ZrTa2Mo3C6 (P2/m)

The starting structure is that of TaC (Fm-3m), with 1/2 of the Ta replaced by Mo and 1/6 of the Ta replaced by Zr in one ordered arrangement.

We optimised the atoms and lattice with plane-wave PBEsol in VASP, keeping the symmetry. For comparison we relaxed it with the machine-learned potential PET-MAD-S 1.6.

Computing times, on virtual CPUs of a shared server
Method | k-points | One run
PBEsol (VASP) | 6×11×4 | 3.9 min on 6 CPUs
PET-MAD-S 1.6 | n/a | under 1 s on 1 CPU
One run is the wall time to compute the 12-atom cell from scratch, at fixed geometry with those k-points, plus any analysis of its bands, orbitals and charges, which differs between methods.

A machine-learned potential finds that this structure, once disturbed, distorts and gains at least 12 meV per atom. The density of states is a broadened average over interpolated bands, and can be 20% or more from the value at the Fermi level itself. The formation energy's elemental references include diamond-cubic C.

The crystal is monoclinic (P2/m). Its primitive cell in POSCAR format:
ZrTa2Mo3C6
1.0
0 5.4224 0
3.121 0 0
0 0.0218 -7.6777
C Zr Mo Ta
6 1 3 2
Direct
0.1622 0 0.6734
0.6783 0.5 0.671
0.8378 0 0.3266
0 0.5 0
0.3217 0.5 0.329
0.5 0 0
0.5 0 0.5
0.3518 0.5 0.837
0.6482 0.5 0.163
0 0.5 0.5
0.8364 0 0.8363
0.1636 0 0.1637

At 0 K, PET-MAD-S 1.6 finds it unstable, with imaginary vibration at the zone centre (down to 66i cm⁻¹).

Property | PBEsol | PET-MAD-S 1.6
Formation energy (eV/atom) | −0.342 | −0.367
Volume per atom (Å³) | 10.83 | 10.98
Bulk modulus (GPa) | n/a | 268
Density of states within 0.4 eV of E_F (states/eV per atom) | 0.41 | n/a

It has no band gap in PBEsol, and the states at the Fermi level are mainly Mo d.